Pb4CdS2Se3 (R-3m)

Pb4CdS2Se3 was modelled from Pb4SnS2Se3 (R-3m; itself made from Pb4SnSe5 by substitution) by replacing Sn by Mg, then replacing Mg by Cd.

HSE06: hybrid DFT (our DFT code), gave the structure
r2SCAN: meta-GGA DFT (our DFT code), relaxed for itself
r2SCAN+SOC: meta-GGA DFT (our DFT code), relaxed for itself
HSE12s+SOC: hybrid DFT (our DFT code), relaxed for itself

Computing times, on virtual CPUs of a shared AMD EPYC server
Method | k-points | One run
HSE06 (our DFT code) | 4×4×4 | 44 s on 4 CPUs
r2SCAN (our DFT code) | 7×7×7 | 1.7 min on 1 CPU
MS-PBEl (VASP) | 7×7×7 | not given
r2SCAN+SOC (our DFT code) | 7×7×7 | 74 s on 4 CPUs
HSE12s+SOC (our DFT code) | 4×4×4 | 2.5 min on 12 CPUs
One run is the wall time to compute the 10-atom cell from scratch, at fixed geometry with those k-points, plus any analysis of its bands, orbitals and charges, which differs between methods. Semilocal runs correct the energies, forces and stresses of HSE06 (our DFT code) and HSE12s+SOC (our DFT code) for a coarse k-mesh, and a single run's time leaves them out.

The formation energy's elemental references include the S8 molecule. HSE12s is a refit of the screened hybrid HSE06, with more exact exchange of half the range. The HSE06 k-mesh is coarse, which can put its gap about 0.05 eV off.

Property | HSE06 | r2SCAN | r2SCAN+SOC | HSE12s+SOC
Band gap (eV) | 0.92 | 0.79 | 0.34 | 0.41
Formation energy (eV/atom) | −0.589 | −0.676 | −0.581 | n/a
Volume per atom (Å³) | 26.88 | 26.95 | 26.84 | 26.67
Bulk modulus (GPa) | 57 | 57 | n/a | n/a
Harmonic-mean electron mass (m_e) | 0.161 | 0.165 | 0.113 | 0.114
Harmonic-mean hole mass (m_e) | 0.22 | 0.23 | 0.14 | 0.13
Shear modulus (GPa) | 23 | 24 | n/a | n/a

In HSE06 the gap is direct.

At 0 K, PBEsol in our DFT code finds no imaginary vibration at the zone centre.

{"space_group": "R-3m (No. 166, hexagonal axes)", "abc_angstrom": [4.239, 4.239, 51.825], "angles": [90, 90, 120], "sites": [["S", "6c", 0, 0, 0.0982], ["Se", "6c", 0, 0, 0.304], ["Se", "3b", 0, 0, 0.5], ["Cd", "3a", 0, 0, 0], ["Pb", "6c", 0, 0, 0.3987], ["Pb", "6c", 0, 0, 0.2021]]}

Cd has 6 Se at 2.88 Å; Pb has 3 S at 2.98 and 3 Se at 3.06 to 3.08 Å.